Relaxed structures: YB2

In YB2, every B atom was replaced by C, Al or P. Each began in the structure of YB2, and the atoms and the lattice relaxed within its symmetry.

YC2 (P6/mmm), unstable to distortion according to a learned potential, relaxed in HSE06 (our DFT code):
{"group": "P6/mmm", "cell": {"a": 2.925, "c": 3.928}, "sites": [["C", "2d", "1/3", "2/3", 0.5], ["Y", "1a", 0, 0, 0]]}

YAl2 (P6/mmm), relaxed in PBEsol (GPAW):
{"group": "P6/mmm", "cell": {"a": 4.531, "c": 3.447}, "sites": [["Al", "2d", "1/3", "2/3", 0.5], ["Y", "1a", 0, 0, 0]]}

YAl2 (P6/mmm), relaxed in LDA (our DFT code):
{"group": "P6/mmm", "cell": {"a": 4.487, "c": 3.422}, "sites": [["Al", "2d", "1/3", "2/3", 0.5], ["Y", "1a", 0, 0, 0]]}

YAl2 (P6/mmm), relaxed in r2SCAN-L (VASP):
{"group": "P6/mmm", "cell": {"a": 4.518, "c": 3.494}, "sites": [["Al", "2d", "1/3", "2/3", 0.5], ["Y", "1a", 0, 0, 0]]}

YAl2 (P6/mmm), relaxed in r2SCAN (our DFT code):
{"group": "P6/mmm", "cell": {"a": 4.543, "c": 3.51}, "sites": [["Al", "2d", "1/3", "2/3", 0.5], ["Y", "1a", 0, 0, 0]]}

YAl2 (P6/mmm), relaxed in HSE06 (our DFT code):
{"group": "P6/mmm", "cell": {"a": 4.559, "c": 3.468}, "sites": [["Al", "2d", "1/3", "2/3", 0.5], ["Y", "1a", 0, 0, 0]]}

YP2 (P6/mmm), unstable to distortion according to a learned potential, relaxed in LDA (our DFT code):
{"group": "P6/mmm", "cell": {"a": 4.096, "c": 3.662}, "sites": [["P", "2d", "1/3", "2/3", 0.5], ["Y", "1a", 0, 0, 0]]}

YP2 (P6/mmm), unstable to distortion according to a learned potential, relaxed in r2SCAN-L (VASP):
{"group": "P6/mmm", "cell": {"a": 4.162, "c": 3.738}, "sites": [["P", "2d", "1/3", "2/3", 0.5], ["Y", "1a", 0, 0, 0]]}

YP2 (P6/mmm), unstable to distortion according to a learned potential, relaxed in HSE06 (our DFT code):
{"group": "P6/mmm", "cell": {"a": 4.145, "c": 3.722}, "sites": [["P", "2d", "1/3", "2/3", 0.5], ["Y", "1a", 0, 0, 0]]}

YC2 (P6/mmm), held on the lattice of YB2, relaxed in LDA (our DFT code):
{"group": "P6/mmm", "cell": {"a": 3.247, "c": 3.801}, "sites": [["C", "2d", "1/3", "2/3", 0.5], ["Y", "1a", 0, 0, 0]]}

YC2 (P6/mmm), held on the lattice of YB2, relaxed in r2SCAN-L (VASP):
{"group": "P6/mmm", "cell": {"a": 3.294, "c": 3.846}, "sites": [["C", "2d", "1/3", "2/3", 0.5], ["Y", "1a", 0, 0, 0]]}

YC2 (P6/mmm), held on the lattice of YB2, relaxed in HSE06 (our DFT code):
{"group": "P6/mmm", "cell": {"a": 3.29, "c": 3.845}, "sites": [["C", "2d", "1/3", "2/3", 0.5], ["Y", "1a", 0, 0, 0]]}
